Relaxed structures: Cu3Sn

Superlattices of Cu3Sn and Cu3Ga were built with (0001) interfaces. Each has n planes of Sn and then n of Ga, and n was varied. Each stands free: its atoms and lattice relaxed, so the two kinds of layer share one in-plane lattice. The two pure crystals are given unstrained, in the same structure.

Cu3Ga (P63/mmc), relaxed in PBE (GPAW):
{"group": "P6_3/mmc", "cell": {"a": 5.265, "c": 4.265}, "sites": [["Cu", "6h", 0.1651, 0.3303, 0.75], ["Ga", "2c", "1/3", "2/3", 0.25]]}
